Relaxed structures: B6O

In B6O, a fraction x of the B atoms was replaced by Al. Every composition used one cell of 14 atoms with 12 of these sites, and the atoms and the lattice relaxed.

AlB5O (C2/m), relaxed in PBEsol (VASP):
{"group": "C2/m", "cell": {"a": 8.877, "b": 5.612, "c": 5.41, "beta": 116.9}, "sites": [["Al", "4i", 0.2419, 0, 0.3625], ["B", "4i", 0.0125, 0, 0.6713], ["B", "8j", 0.0452, 0.2586, 0.1787], ["B", "8j", 0.1645, 0.1623, 0.9782], ["O", "4i", 0.0786, 0.5, 0.3145]]}

Al4B2O (Cm), relaxed in PBEsol (VASP):
{"group": "Cm", "cell": {"a": 11.354, "b": 6.752, "c": 6.659, "beta": 124.17}, "sites": [["Al", "2a", 0.0367, 0, 0.6448], ["Al", "2a", 0.2295, 0, 0.3342], ["Al", "4b", 0.068, 0.2833, 0.2318], ["Al", "4b", 0.3038, 0.3127, 0.9957], ["Al", "4b", 0.4291, 0.2347, 0.7747], ["B", "2a", 0.0112, 0, 0.3115], ["B", "2a", 0.2851, 0.5, 0.6657], ["B", "4b", 0.1471, 0.1426, 0.9989], ["O", "2a", 0.1454, 0.5, 0.4233], ["O", "2a", 0.396, 0, 0.6181]]}

Al5BO (C2), relaxed in PBEsol (VASP):
{"group": "C2", "cell": {"a": 11.736, "b": 7.093, "c": 7.342, "beta": 125.35}, "sites": [["Al", "4c", 0.0086, 0.9865, 0.6783], ["Al", "4c", 0.0681, 0.7088, 0.2053], ["Al", "4c", 0.0701, 0.2886, 0.2122], ["Al", "4c", 0.2038, 0.1826, 0.0137], ["Al", "4c", 0.23, 0.9947, 0.3368], ["B", "4c", 0.1532, 0.8384, 0.0159], ["O", "4c", 0.117, 0.5004, 0.3764]]}
